Computed properties of BaSbAsO6 (P-31m)

BaSbAsO6 was built from SrSbAsO6 (P312) by rearranging the As and Sb atoms into a pattern of space group P-31m, then replacing Sr by Ba.

We optimised the atoms and lattice with plane-wave r2SCAN in VASP, keeping the symmetry. We then ran G0W0@r2SCAN (VASP) on the result. For comparison we relaxed it with PBEsol (Quantum ESPRESSO).

Computing times, on virtual CPUs of a shared Intel Xeon server
Method | k-points | One run
r2SCAN (VASP) | 5×5×2 | not given
PBEsol (Quantum ESPRESSO) | 5×5×2 | 3.5 min on 4 CPUs
OFR2 (VASP) | 5×5×2 | not given
mBJ (VASP) | 5×5×2 | not given
r2SCANh (VASP) | 3×3×1 | not given
HSE06 (VASP) | 4×4×2 | not given
G0W0@r2SCAN (VASP) | 3×3×2 | not given
evGW0@PBEsol (VASP) | 3×3×2 | not given
G0W0+BSE (VASP) | 5×5×2 | not given
One run is the wall time to compute the 18-atom cell from scratch, at fixed geometry with those k-points, plus any analysis of its bands, orbitals and charges, which differs between methods. Semilocal runs correct the energies, forces and stresses of HSE06 (VASP) for a coarse k-mesh, and a single run's time leaves them out. The time of a method with +BSE in its name includes its semilocal bands and screening, but not the run whose gap it borrows.

The G0W0@r2SCAN gap is rough, as its basis and k-mesh aren't fully converged. Spin-orbit coupling is left out of the properties listed below, though the crystal holds Sb.

Property | r2SCAN | G0W0@r2SCAN | PBEsol
Band gap (eV) | 3.43 | 5.37 | 2.70
Formation energy (eV/atom) | −2.011 | n/a | −1.830
Volume per atom (Å³) | 14.71 | n/a | 14.84
Harmonic-mean electron mass (m_e) | 0.574 | n/a | 0.564

In r2SCAN the gap is indirect; the valence edge is mainly O p; the conduction edge is mainly O p and As s. The self-consistent evGW0@PBEsol in the program VASP gives a band gap of 5.36 eV. mBJ in the program VASP disagrees on the harmonic-mean electron mass, giving 0.805 m_e. Excitons were added by the Bethe-Salpeter equation (G0W0+BSE, in VASP), on PBEsol bands moved rigidly to the gap of G0W0@r2SCAN. In tests, such excitons' binding energies lay up to 35% above those of published calculations. The ions are held still. In a polar crystal their screening weakens the real binding, at times severalfold if it is well under 1 eV. The equation's k-mesh and limited bands can put its refractive index 5% off, or 10% near the absorption edge. Too narrow a borrowed gap puts the excitons too low by as much, and an index too high. In G0W0+BSE, the lowest direct exciton's binding energy is 0.79 eV and the mean refractive index at 589 nm is 1.88. The binding energy counts from the smallest direct gap, and that exciton is dark or weak.

At 0 K, the machine-learned potential MACE-MPA-0 finds no imaginary vibration in a supercell of 72 atoms.

data_BaSbAsO6
_symmetry_space_group_name_H-M 'P-31m'
_symmetry_Int_Tables_number 162
_cell_length_a 5.11
_cell_length_b 5.11
_cell_length_c 11.711
_cell_angle_alpha 90
_cell_angle_beta 90
_cell_angle_gamma 120
loop_
_atom_site_label
_atom_site_fract_x
_atom_site_fract_y
_atom_site_fract_z
O1 0 0.6028 0.0894
O2 0 0.3737 0.4029
As1 0.3333 0.6667 0
Sb1 0.3333 0.6667 0.5
Ba1 0 0 0.2428